Magnetic moments of PrNi9Tl2 (R-3m)

The starting structure is that of Mg2LaNi9 (R-3m), with La replaced by Pr, and Mg replaced by Tl.

Method
VASP relaxed the atoms and the lattice in PBE, with PBE PAW potentials (Ni_pv, Pr_3, Tl_d), a 520 eV cutoff, Gaussian smearing of 0.1 eV and 6×6×6 k-points along the computed cell's own vectors. The spins are collinear and spin–orbit coupling is left out, so no moment has an orbital part. An atom's moment is the part within a sphere round it, so the atoms' moments needn't add up to the cell's. In a test, a search of spin orders like the one below ended with antiparallel spins for three in four known antiferromagnets, and with parallel ones for seven in eight ferromagnets.

Computing times, on virtual CPUs of a shared server
Method | k-points | Work | Runs | Total CPU time
PBE (VASP) | 6×6×6 | 1 cell of 24 atoms, relaxed | 7 | 18 h
A total includes any relaxation, mostly from another method's geometry, and further runs for band edges, spin states, other properties or references, whose cells and meshes can differ.

The 4f electrons of Pr are frozen in the core, as in Pr³⁺, so no computed moment includes theirs. By Hund's rules the free ion has 3.2 μB, from spin and orbit together, and a crystal's field can lower that. The PBE formation energy is against the pure elements, each relaxed by the same method, and has no fitted corrections. In a test on known compounds, such values lay typically 0.05 eV per atom from measured enthalpies, and over 0.18 in one case of ten. It doesn't show whether the crystal is stable against other compounds.

Structure
The crystal is trigonal (R-3m). Its 24-atom cell in fractional coordinates:
a, b, c = 5.02, 5.02, 16.062 Å; α, β, γ = 90°, 98.99°, 120°
Ni 0.0815 0.5408 0.1249
Ni 0.5841 0.0434 0.1249
Ni 0.5841 0.5408 0.1249
Ni 0.9185 0.9592 0.3751
Ni 0.4159 0.4566 0.3751
Ni 0.3336 0.6668 0.0004
Ni 0.4159 0.9592 0.3751
Ni 0.5 0.75 0.25
Ni 0.6664 0.8332 0.4996
Ni 0.0815 0.0408 0.6249
Ni 0.5841 0.5434 0.6249
Ni 0.5841 0.0408 0.6249
Ni 0.9185 0.4592 0.8751
Ni 0.4159 0.9566 0.8751
Ni 0.3336 0.1668 0.5004
Ni 0.4159 0.4592 0.8751
Ni 0.5 0.25 0.75
Ni 0.6664 0.3332 0.9996
Pr 0 0 0
Pr 0 0.5 0.5
Tl 0.8601 0.4301 0.2902
Tl 0.1399 0.0699 0.2098
Tl 0.8601 0.9301 0.7902
Tl 0.1399 0.5699 0.7098

Spin moments in μB, without the 4f electrons of Pr, in the same order of atoms:
PBE: 0.28 0.28 0.28 −0.28 −0.28 0.37 −0.28 0.00 −0.37 −0.28 −0.28 −0.28 0.28 0.28 −0.37 0.28 0.00 0.37 −0.04 0.04 0.00 0.00 0.00 0.00

Results
Property | Method and value
Net spin moment of the 24-atom cell, without the 4f electrons of Pr | PBE gives 0.00 μB
Formation energy | PBE gives −0.041 eV/atom
Volume | PBE gives 14.37 Å³ per atom

In PBE the state given has antiparallel spins that cancel, and no gap or one of under 0.1 eV. Its spins started with sizes of 1.5 μB on some of the Ni. The cell was doubled to hold this order. The crystal was first relaxed from a start with parallel spins, and two other patterns of signs were then tried at that geometry. The lower lay 5 meV per atom of Ni below the first state, so it was relaxed in its turn and is the one given. The first had no atom with a moment of 0.1 μB or more, with a net moment of 0.00 μB for this cell. So small a difference leaves the true order open. The relaxation kept the symmetry of the atoms and their starting spins. Any distortions of under 0.02 Å were then averaged out.